Crystal record: RuZn6 (Fm-3m)

The starting structure is a calculated one, made by putting other elements into a structure from the Materials Project or the Crystallography Open Database and relaxing it with the learned potential PET-OMat.

How was it computed?
Our DFT code relaxed the cell in r2SCAN, with our DFT code's soft PAW datasets, plane waves to 500 eV, Gaussian smearing of 0.1 eV. A copy was also relaxed with the hybrid HSE06 (our DFT code), PBEsol (our DFT code) and the machine-learned potential PET-OMat-S.

Computing times, on virtual CPUs of a shared AMD EPYC server
Method | k-points | One run
r2SCAN (our DFT code) | 8×8×8 | 32 s on 1 CPU
r2SCAN (GPAW) | 8×8×8 | not given
PBEsol (our DFT code) | 8×8×8 | 12 s on 1 CPU
SCAN+rVV10 (VASP) | 8×8×8 | not given
r2SCAN+SOC (our DFT code) | 8×8×8 | 70 s on 1 CPU
HSE06 (our DFT code) | 7×7×7 | 57 s on 4 CPUs
PET-OMat-S | n/a | under 1 s on 1 CPU
PBEsol+DMFT (w2dynamics) | 12×12×12 | not given
One run is the wall time to compute the 7-atom cell from scratch, at fixed geometry with those k-points, plus any analysis of its bands, orbitals and charges, which differs between methods. DMFT's k-points and times are for primitive cells, which can have fewer atoms, and one run covers its bands and all the iterations of its loop.

HSE06 tends to make a metal's bands too wide and its moments too large, so a GGA is often nearer to measurement. The density of states is a broadened average over interpolated bands, and can be 20% or more from the value at the Fermi level itself.

Where are the atoms?
Cubic, Fm-3m (No. 225), with a = 7.469 Å
Zn 24d (0, 1/4, 1/4)
Ru 4a (0, 0, 0)

What is known of its stability?
At 0 K, PBEsol finds no imaginary vibration at the zone centre.

What does the calculation predict?
Formation energy (eV/atom): r2SCAN gives −0.155, HSE06 gives −0.169, PBEsol gives −0.122, PET-OMat-S gives −0.142
Volume per atom (Å³): r2SCAN gives 14.88, HSE06 gives 15.31, PBEsol gives 14.68, PET-OMat-S gives 15.45
Bulk modulus (GPa): PBEsol gives 123, PET-OMat-S gives 105
Density of states within 0.4 eV of E_F (states/eV per atom): r2SCAN gives 0.33, HSE06 gives 0.29, PBEsol gives 0.34
Shear modulus (GPa): PBEsol gives 56, PET-OMat-S gives 51
Debye temperature from elasticity (K): PBEsol gives 361, PET-OMat-S gives 347

It has no band gap in r2SCAN, and the states at the Fermi level are mainly Zn p and Ru d. It has none in HSE06 either. Dynamical mean-field theory (PBEsol+DMFT in w2dynamics; U = 4.7 eV and J = 0.62 eV on Ru d) describes the paramagnet at 600 K. Such results depend on U and J. The paramagnet is a Fermi liquid. It has a mass enhancement of 1.1 and no large unscreened d moment.